Crystal record: LiSnP (R-3m)

This crystal was built from LiSnAs (R-3m) by replacing As by P.

How was it computed?
We optimised the atoms and lattice with plane-wave r2SCAN in VASP, keeping the symmetry. For comparison we relaxed it with PBEsol (Quantum ESPRESSO) and the machine-learned potential SevenNet-0.

Computing times, on virtual CPUs of a shared Intel Xeon server
Method | k-points | One run
r2SCAN (VASP) | 10×10×10 | not given
r2SCAN (GPAW) | 10×10×10 | 12 min on 8 CPUs
PBEsol (Quantum ESPRESSO) | 10×10×10 | not given
r2SCAN+D3(BJ) (VASP) | 10×10×10 | not given
mBEEF (VASP) | 10×10×10 | not given
HSE06 (VASP) | 10×10×10 | not given
SevenNet-0 | n/a | under 1 s on 1 CPU
One run is the wall time to compute the 6-atom cell from scratch, at fixed geometry with those k-points, plus any analysis of its bands, orbitals and charges, which differs between methods. HSE06 (VASP) takes its exact exchange from every second k-point along each axis.

The formation energy's elemental references include orthorhombic P. The density of states is a broadened average over interpolated bands, and can be 20% or more from the value at the Fermi level itself.

What does the calculation predict?
Property | r2SCAN | PBEsol | SevenNet-0
Formation energy (eV/atom) | −0.406 | −0.374 | −0.390
Volume per atom (Å³) | 20.63 | 20.18 | 21.07
Bulk modulus (GPa) | n/a | n/a | 42
Density of states at E_F (states/eV per atom) | 0.07 | 0.11 | n/a

It has no band gap in r2SCAN, and the states at the Fermi level are mainly Sn p, Sn s and P p. It has none in HSE06 either.

What is known of its stability?
At 0 K, SevenNet-0 finds no imaginary vibration in a supercell of 24 atoms.

Where are the atoms?
The crystal is trigonal (R-3m). Its primitive cell in POSCAR format:
LiSnP
1.0
-4.0866 0 0
2.0433 -3.5391 0
2.0433 1.1797 8.5597
Li P Sn
2 2 2
Direct
0.3955 0.1978 0.5933
0.6045 0.8022 0.4067
0.1949 0.0975 0.2924
0.8051 0.9025 0.7076
0.7567 0.3784 0.1351
0.2433 0.6216 0.8649